Relaxed structures: Ru4Ir4Ni

Films of Ru4Ir4Ni were cut with (100) or (110) faces. Each has the bulk's composition, and bare surfaces. Indices refer to the conventional cell of the ordered crystal (I4/mmm). The in-plane lattice was held at the bulk's, and all atoms relaxed.

Ru4Ir4Ni (I4/mmm), relaxed in PBEsol:
{"group": "I4/mmm", "cell": {"a": 8.007, "c": 3.758}, "sites": [["Ir", "8h", 0.1675, 0.1675, 0.5], ["Ni", "2a", 0, 0, 0], ["Ru", "8i", 0, 0.3386, 0]]}

Ru4Ir4Ni (I4/mmm), relaxed in r2SCAN+rVV10:
{"group": "I4/mmm", "cell": {"a": 8.017, "c": 3.763}, "sites": [["Ir", "8h", 0.1674, 0.1674, 0.5], ["Ni", "2a", 0, 0, 0], ["Ru", "8i", 0, 0.3389, 0]]}

The (100) surface of Ru4Ir4Ni (I4/mmm), 8.0 Å film, relaxed in r2SCAN:
18
Lattice="8.0391 0 0 0 3.7738 0 0 0 19.6862" pbc="T T F"
Ru 0 0 6.589
Ir 2.711 0 6.649
Ir 5.328 0 6.649
Ru 1.313 1.887 7.782
Ru 6.726 1.887 7.782
Ni 4.02 1.887 7.92
Ru 0 0 9.101
Ir 2.677 0 9.193
Ir 5.362 0 9.193
Ir 1.343 1.887 10.493
Ir 6.696 1.887 10.493
Ru 4.02 1.887 10.585
Ni 0 0 11.766
Ru 2.706 0 11.905
Ru 5.333 0 11.905
Ir 1.309 1.887 13.037
Ir 6.73 1.887 13.037
Ru 4.02 1.887 13.098

The (100) surface of Ru4Ir4Ni (I4/mmm), 8.0 Å film, relaxed in PBEsol:
18
Lattice="8.0066 0 0 0 3.7584 0 0 0 19.6862" pbc="T T F"
Ru 0 0 6.6
Ir 2.699 0 6.658
Ir 5.308 0 6.658
Ru 1.314 1.879 7.791
Ru 6.692 1.879 7.791
Ni 4.003 1.879 7.924
Ru 0 0 9.109
Ir 2.666 0 9.199
Ir 5.341 0 9.199
Ir 1.337 1.879 10.487
Ir 6.669 1.879 10.487
Ru 4.003 1.879 10.577
Ni 0 0 11.762
Ru 2.689 0 11.895
Ru 5.317 0 11.895
Ir 1.304 1.879 13.028
Ir 6.702 1.879 13.028
Ru 4.003 1.879 13.087

The (100) surface of Ru4Ir4Ni (I4/mmm), 8.0 Å film, relaxed in r2SCAN+rVV10:
18
Lattice="8.0166 0 0 0 3.7627 0 0 0 19.6862" pbc="T T F"
Ru 0 0 6.59
Ir 2.704 0 6.652
Ir 5.313 0 6.652
Ru 1.312 1.881 7.788
Ru 6.705 1.881 7.788
Ni 4.008 1.881 7.926
Ru 0 0 9.102
Ir 2.67 0 9.194
Ir 5.347 0 9.194
Ir 1.338 1.881 10.492
Ir 6.678 1.881 10.492
Ru 4.008 1.881 10.584
Ni 0 0 11.761
Ru 2.697 0 11.898
Ru 5.32 0 11.898
Ir 1.304 1.881 13.034
Ir 6.712 1.881 13.034
Ru 4.008 1.881 13.096

The (110) surface of Ru4Ir4Ni (I4/mmm), 11.3 Å film, relaxed in r2SCAN:
18
Lattice="3.7738 0 0 -1.8869 5.6845 0 0 0 22.4952" pbc="T T F"
Ir 0 0 6.643
Ru 1.887 1.802 6.575
Ru 0 3.882 6.575
Ni 1.887 0 8.442
Ir 0 1.946 8.35
Ir 1.887 3.739 8.35
Ir 0 0 10.32
Ru 1.887 1.916 10.348
Ru 0 3.768 10.348
Ru 0 1.916 12.147
Ru 1.887 3.768 12.147
Ir 1.887 0 12.175
Ni 0 0 14.053
Ir 1.887 1.946 14.145
Ir 0 3.739 14.145
Ir 1.887 0 15.852
Ru 0 1.802 15.92
Ru 1.887 3.882 15.92

The (110) surface of Ru4Ir4Ni (I4/mmm), 11.3 Å film, relaxed in PBEsol:
18
Lattice="3.7584 0 0 -1.8792 5.6615 0 0 0 22.4952" pbc="T T F"
Ru 1.879 1.812 6.591
Ru 0 3.85 6.591
Ir 0 0 6.654
Ni 1.879 0 8.442
Ir 0 1.931 8.367
Ir 1.879 3.731 8.367
Ir 0 0 10.323
Ru 1.879 1.908 10.348
Ru 0 3.754 10.348
Ru 0 1.908 12.147
Ru 1.879 3.754 12.147
Ir 1.879 0 12.172
Ni 0 0 14.054
Ir 1.879 1.931 14.128
Ir 0 3.731 14.128
Ir 1.879 0 15.841
Ru 0 1.812 15.905
Ru 1.879 3.85 15.905

The (110) surface of Ru4Ir4Ni (I4/mmm), 11.3 Å film, relaxed in r2SCAN+rVV10:
18
Lattice="3.7627 0 0 -1.8813 5.6686 0 0 0 22.4952" pbc="T T F"
Ru 1.881 1.802 6.582
Ru 0 3.867 6.582
Ir 0 0 6.651
Ni 1.881 0 8.448
Ir 0 1.938 8.36
Ir 1.881 3.731 8.36
Ir 0 0 10.32
Ru 1.881 1.91 10.348
Ru 0 3.758 10.348
Ru 0 1.91 12.147
Ru 1.881 3.758 12.147
Ir 1.881 0 12.175
Ni 0 0 14.048
Ir 1.881 1.938 14.135
Ir 0 3.731 14.135
Ir 1.881 0 15.845
Ru 0 1.802 15.913
Ru 1.881 3.867 15.913
